CuCo2IO6 (R3)

This crystal was modelled from AgNi2IO6 (R3) by replacing Ag by Cu, then replacing Ni by Co.

Method
Structure relaxed by r2SCAN in our DFT code. Relaxed separately: PBEsol (our DFT code).

Computing times, on virtual CPUs of a shared Intel Xeon server
Method | k-points | One run
r2SCAN (our DFT code) | 7×7×7 | 2.8 min on 4 CPUs
r2SCAN (VASP) | 7×7×7 | not given
PBEsol (our DFT code) | 7×7×7 | 2.3 min on 2 CPUs
r2SCAN (our DFT code, second run) | 7×7×7 | 5.2 min on 1 CPU
HSE06 (VASP) | 4×4×4 | not given
One run is the wall time to compute the 10-atom cell from scratch, at fixed geometry with those k-points, plus any analysis of its bands, orbitals and charges, which differs between methods.

A machine-learned potential finds that this structure, once disturbed, distorts and gains at least 16 meV per atom. The formation energy's elemental references include the I2 molecule. The density of states is a broadened average over interpolated bands, and can be 20% or more from the value at the Fermi level itself. Bulk CuCo2IO6 was computed with parallel spins. At its relaxed geometry under PBEsol, one antiparallel start ends within 15 meV per magnetic atom, so the true order is left open.

Structure
The crystal is trigonal (R3). Its primitive cell in fractional coordinates:
a, b, c = 5.44, 5.44, 5.44 Å; α, β, γ = 57.79°, 57.79°, 57.79°
O 0.1395 0.58 0.9194
O 0.58 0.9194 0.1395
O 0.9194 0.1395 0.58
O 0.4302 0.0807 0.6605
O 0.0807 0.6605 0.4302
O 0.6605 0.4302 0.0807
Co 0.7948 0.7948 0.7948
Co 0.2666 0.2666 0.2666
Cu 0.9929 0.9929 0.9929
I 0.4831 0.4831 0.4831

Properties
Property | Method and value
Formation energy (eV/atom) | r2SCAN gives −0.695, PBEsol gives −0.601
Spin moment per atom (μB) | r2SCAN gives 0.40, PBEsol gives 0.39
Volume per atom (Å³) | r2SCAN gives 10.80, PBEsol gives 10.49
Density of states at E_F (states/eV per atom) | r2SCAN gives 0.44, PBEsol gives 0.81

It has no band gap in r2SCAN, and the states at the Fermi level are mainly Cu d, Co d and O p. The hybrid HISS in our DFT code has no result, as its electronic state failed the program's own checks. The hybrid HSE06 in our DFT code has no result, as its electronic state failed the program's own checks.

Stability
At 0 K, the machine-learned potential CHGNet 0.3.0 finds it unstable against strain.